Relaxed structures: HfZr3S2Se6

A uniaxial stress strained HfZr3S2Se6 along [010]. Positive strain is tensile. Indices refer to the conventional cell of the ordered crystal (Pm). The atoms and the rest of the lattice relaxed, so that the only stress is the imposed one.

HfZr3S2Se6 (Pm), -3% uniaxial strain along [010], relaxed in PBE+D3(BJ) (VASP):
{"group": "Pm", "cell": {"a": 6.446, "b": 3.596, "c": 12.032, "beta": 90.51}, "sites": [["Hf", "1b", 0.4979, 0.5, 0.5032], ["S", "1a", 0.3365, 0, 0.6211], ["S", "1b", 0.8321, 0.5, 0.1227], ["Se", "1a", 0.3314, 0, 0.1381], ["Se", "1a", 0.6654, 0, 0.8658], ["Se", "1a", 0.6673, 0, 0.3681], ["Se", "1b", 0.1682, 0.5, 0.8669], ["Se", "1b", 0.1682, 0.5, 0.3666], ["Se", "1b", 0.8294, 0.5, 0.6374], ["Zr", "1a", 0.0031, 0, 0.5032], ["Zr", "1a", 0.9976, 0, 0.0038], ["Zr", "1b", 0.5028, 0.5, 0.003]]}

HfZr3S2Se6 (Pm), -1.5% uniaxial strain along [010], relaxed in PBE+D3(BJ) (VASP):
{"group": "Pm", "cell": {"a": 6.429, "b": 3.652, "c": 12.006, "beta": 90.27}, "sites": [["Hf", "1b", 0.4979, 0.5, 0.5032], ["S", "1a", 0.3374, 0, 0.6203], ["S", "1b", 0.8332, 0.5, 0.1219], ["Se", "1a", 0.3319, 0, 0.1376], ["Se", "1a", 0.6645, 0, 0.8667], ["Se", "1a", 0.6671, 0, 0.3684], ["Se", "1b", 0.1674, 0.5, 0.3675], ["Se", "1b", 0.1678, 0.5, 0.8673], ["Se", "1b", 0.8298, 0.5, 0.637], ["Zr", "1a", 0.0029, 0, 0.5033], ["Zr", "1a", 0.9975, 0, 0.0038], ["Zr", "1b", 0.5026, 0.5, 0.003]]}

HfZr3S2Se6 (Pm), +1.5% uniaxial strain along [010], relaxed in PBE+D3(BJ) (VASP):
{"group": "Pm", "cell": {"a": 6.391, "b": 3.763, "c": 11.955, "beta": 90.33}, "sites": [["Hf", "1b", 0.4974, 0.5, 0.4968], ["S", "1a", 0.3383, 0, 0.381], ["S", "1b", 0.8341, 0.5, 0.8794], ["Se", "1a", 0.3323, 0, 0.8635], ["Se", "1a", 0.6641, 0, 0.1321], ["Se", "1a", 0.6671, 0, 0.6306], ["Se", "1b", 0.167, 0.5, 0.6313], ["Se", "1b", 0.1678, 0.5, 0.1317], ["Se", "1b", 0.8303, 0.5, 0.3641], ["Zr", "1a", 0.0026, 0, 0.4965], ["Zr", "1a", 0.9968, 0, 0.9961], ["Zr", "1b", 0.5022, 0.5, 0.9968]]}

HfZr3S2Se6 (Pm), +3% uniaxial strain along [010], relaxed in PBE+D3(BJ) (VASP):
{"group": "Pm", "cell": {"a": 6.371, "b": 3.819, "c": 11.925, "beta": 90.66}, "sites": [["Hf", "1b", 0.4971, 0.5, 0.4967], ["S", "1a", 0.3386, 0, 0.3817], ["S", "1b", 0.8345, 0.5, 0.88], ["Se", "1a", 0.3324, 0, 0.864], ["Se", "1a", 0.664, 0, 0.1316], ["Se", "1a", 0.6673, 0, 0.6302], ["Se", "1b", 0.167, 0.5, 0.6308], ["Se", "1b", 0.1679, 0.5, 0.1312], ["Se", "1b", 0.8303, 0.5, 0.3645], ["Zr", "1a", 0.0024, 0, 0.4965], ["Zr", "1a", 0.9964, 0, 0.9961], ["Zr", "1b", 0.502, 0.5, 0.9968]]}

HfZr3S2Se6 (Pm), +3% uniaxial strain along [010], other dimensions held, relaxed in PBE+D3(BJ) (VASP):
{"group": "Pm", "cell": {"a": 6.411, "b": 3.819, "c": 11.982, "beta": 90.02}, "sites": [["Hf", "1b", 0.4972, 0.5, 0.4967], ["S", "1a", 0.3404, 0, 0.3826], ["S", "1b", 0.8362, 0.5, 0.8809], ["Se", "1a", 0.3346, 0, 0.8649], ["Se", "1a", 0.662, 0, 0.1308], ["Se", "1a", 0.6652, 0, 0.6292], ["Se", "1b", 0.165, 0.5, 0.63], ["Se", "1b", 0.1658, 0.5, 0.1302], ["Se", "1b", 0.8324, 0.5, 0.3655], ["Zr", "1a", 0.0026, 0, 0.4965], ["Zr", "1a", 0.9965, 0, 0.996], ["Zr", "1b", 0.5021, 0.5, 0.9968]]}
